Al2PAs (Pm)

This crystal was built from Ga2PAs (Pm; itself made from GaAs by substitution) by replacing Ga by Al.

How was it computed?
PBEsol: plane-wave DFT (our DFT code), gave the structure
G0W0@PBEsol: many-body GW (VASP), at the PBEsol geometry
PET-OMat-S: machine-learned potential, relaxed for itself

Computing times, on virtual CPUs of a shared Intel Xeon (Granite Rapids) server
Method | k-points | One run
PBEsol (our DFT code) | 4×7×3 | 90 s on 1 CPU
PBE0 (our DFT code) | 2×4×2 | 5.4 min on 1 CPU
G0W0@PBEsol (VASP) | 2×3×1 | not given
PET-OMat-S | n/a | under 1 s on 1 CPU
One run is the wall time to compute the 12-atom cell from scratch, at fixed geometry with those k-points, plus any analysis of its bands, orbitals and charges, which differs between methods.

The G0W0@PBEsol k-mesh misses a band edge, which was reached by a step of 0.68 eV along the PBEsol bands. The formation energy's elemental references include orthorhombic P.

Where are the atoms?
The crystal is monoclinic (Pm). Its primitive cell in POSCAR format:
Al2PAs
1.0
6.8214 0 0.0009
0 3.94 0
0.0012 0 9.6494
P Al As
3 6 3
Direct
0.3346 0 0.5808
0.4996 0.5 0.2535
0.832 0.5 0.5838
0 0 0.9996
0.3399 0 0.3353
0.6657 0 0.6621
0.5 0.5 0.0071
0.8268 0.5 0.3378
0.1676 0.5 0.6583
0.0004 0 0.2528
0.6647 0 0.9162
0.1687 0.5 0.9127

What is known of its stability?
At 0 K, PBEsol finds no imaginary vibration at the zone centre.

What does the calculation predict?
Band gap (eV): PBEsol gives 1.19, G0W0@PBEsol gives 1.90
Formation energy (eV/atom): PBEsol gives −0.502, PET-OMat-S gives −0.547
Volume per atom (Å³): PBEsol gives 21.61, PET-OMat-S gives 22.16
Bulk modulus (GPa): PBEsol gives 79, PET-OMat-S gives 74

In PBEsol the gap is indirect; the valence edge is mainly As p. The hybrid PBE0 in our DFT code disagrees on the band gap, giving 2.64 eV.